Relaxed structures: Al2TeSe

In a sheet of Al2TeSe, one Te atom in 9 was replaced by As, I or Bi. All runs used one cell of 36 atoms, in which the atoms and the in-plane lattice relaxed.

A sheet of Al2TeSe, relaxed in PBE (GPAW):
36
Lattice="11.8548 0 0 -5.9274 10.2666 0 0 0 18.0116" pbc="T T F"
Se 0 0 6.495
Se 3.952 0 6.495
Se 7.903 0 6.495
Se -1.976 3.422 6.495
Se 1.976 3.422 6.495
Se 5.927 3.422 6.495
Se -3.952 6.844 6.495
Se 0 6.844 6.495
Se 3.952 6.844 6.495
Al 0 2.281 7.581
Al 3.952 2.281 7.581
Al 7.903 2.281 7.581
Al -1.976 5.704 7.581
Al 1.976 5.704 7.581
Al 5.927 5.704 7.581
Al -3.952 9.126 7.581
Al 0 9.126 7.581
Al 3.952 9.126 7.581
Al 0 2.281 10.16
Al 3.952 2.281 10.16
Al 7.903 2.281 10.16
Al -1.976 5.704 10.16
Al 1.976 5.704 10.16
Al 5.927 5.704 10.16
Al -3.952 9.126 10.16
Al 0 9.126 10.16
Al 3.952 9.126 10.16
Te 0 0 11.516
Te 3.952 0 11.516
Te 7.903 0 11.516
Te -1.976 3.422 11.516
Te 1.976 3.422 11.516
Te 5.927 3.422 11.516
Te -3.952 6.844 11.516
Te 0 6.844 11.516
Te 3.952 6.844 11.516

As substituting for Te in a sheet of Al2TeSe, 1 in 9, spin-polarized, relaxed in PBE (GPAW):
36
Lattice="11.8469 0 0 -5.9235 10.2598 0 0 0 18.0116" pbc="T T F"
Se 0 0 6.519
Se 3.959 0.005 6.499
Se 7.887 0.005 6.499
Se 1.984 3.427 6.499
Se 5.923 3.42 6.506
Se 9.863 3.427 6.499
Se 0 6.84 6.52
Se 3.948 6.828 6.499
Se 7.899 6.828 6.499
Al 0 2.3 7.573
Al 3.951 2.281 7.597
Al 7.896 2.281 7.597
Al -1.976 5.699 7.607
Al 1.976 5.699 7.607
Al 5.923 5.697 7.597
Al -3.932 9.11 7.573
Al 0 9.121 7.607
Al 3.932 9.11 7.573
Al 0 2.272 10.173
Al 3.946 2.278 10.177
Al 7.901 2.278 10.177
Al -1.98 5.696 10.187
Al 1.98 5.696 10.187
Al 5.923 5.703 10.177
Al -3.956 9.124 10.173
Al 0 9.127 10.187
Al 3.956 9.124 10.173
As 0 0 11.01
Te 3.938 0.002 11.535
Te 7.909 0.002 11.535
Te 1.971 3.409 11.535
Te 5.923 3.42 11.527
Te 9.876 3.409 11.535
Te 0 6.84 11.531
Te 3.956 6.848 11.535
Te 7.891 6.848 11.535

I substituting for Te in a sheet of Al2TeSe, 1 in 9, spin-polarized, relaxed in PBE (GPAW):
36
Lattice="11.8163 0 0 -5.9081 10.2332 0 0 0 18.0116" pbc="T T F"
Se 3.96 0.005 6.479
Se 7.856 0.005 6.479
Se 1.984 3.427 6.479
Se 5.908 3.411 6.516
Se 9.832 3.427 6.479
Se 0 6.822 6.514
Se 3.932 6.801 6.479
Se 7.884 6.801 6.479
Se 0 0 6.564
Al 0 2.331 7.534
Al -3.889 9.068 7.534
Al 3.889 9.068 7.534
Al 3.927 2.268 7.573
Al 7.889 2.268 7.573
Al -1.95 5.696 7.619
Al 1.95 5.696 7.619
Al 5.908 5.698 7.573
Al 0 9.074 7.619
Al 0 2.554 10.08
Al -3.696 8.956 10.08
Al 3.696 8.956 10.08
Al 3.927 2.267 10.151
Al 7.889 2.267 10.151
Al -1.939 5.703 10.191
Al 1.939 5.703 10.191
Al 5.908 5.698 10.151
Al 0 9.061 10.191
I 0 0 11.291
Te 5.908 3.411 11.499
Te 3.941 0.022 11.576
Te 7.876 0.022 11.576
Te 1.99 3.402 11.576
Te 9.827 3.402 11.576
Te 0 6.822 11.607
Te 3.957 6.809 11.576
Te 7.859 6.809 11.576

Bi substituting for Te in a sheet of Al2TeSe, 1 in 9, relaxed in PBE (GPAW):
36
Lattice="11.7805 0 0 -5.8902 10.2022 0 0 0 18.0116" pbc="T T F"
Se 0 0 6.412
Se 0 6.801 6.444
Se 3.92 0 6.489
Se 7.86 0 6.489
Se -1.96 3.395 6.489
Se 1.96 3.395 6.489
Se 5.89 3.401 6.463
Se -3.93 6.807 6.489
Se 3.93 6.807 6.489
Al 0 2.233 7.577
Al 3.934 2.271 7.574
Al 7.846 2.271 7.574
Al -1.955 5.673 7.56
Al 1.955 5.673 7.56
Al 5.89 5.659 7.574
Al -3.957 9.086 7.577
Al 0 9.058 7.56
Al 3.957 9.086 7.577
Al -1.951 5.675 10.134
Al 1.951 5.675 10.134
Al 0 9.054 10.134
Al 0 2.119 10.159
Al 3.936 2.272 10.154
Al 7.845 2.272 10.154
Al 5.89 5.658 10.154
Al -4.055 9.143 10.159
Al 4.055 9.143 10.159
Te -1.946 3.393 11.5
Te 1.946 3.393 11.5
Te -3.925 6.82 11.5
Te 0 6.801 11.536
Te 3.925 6.82 11.5
Te -1.979 10.191 11.5
Te 1.979 10.191 11.5
Te 5.89 3.401 11.55
Bi 0 0 11.948
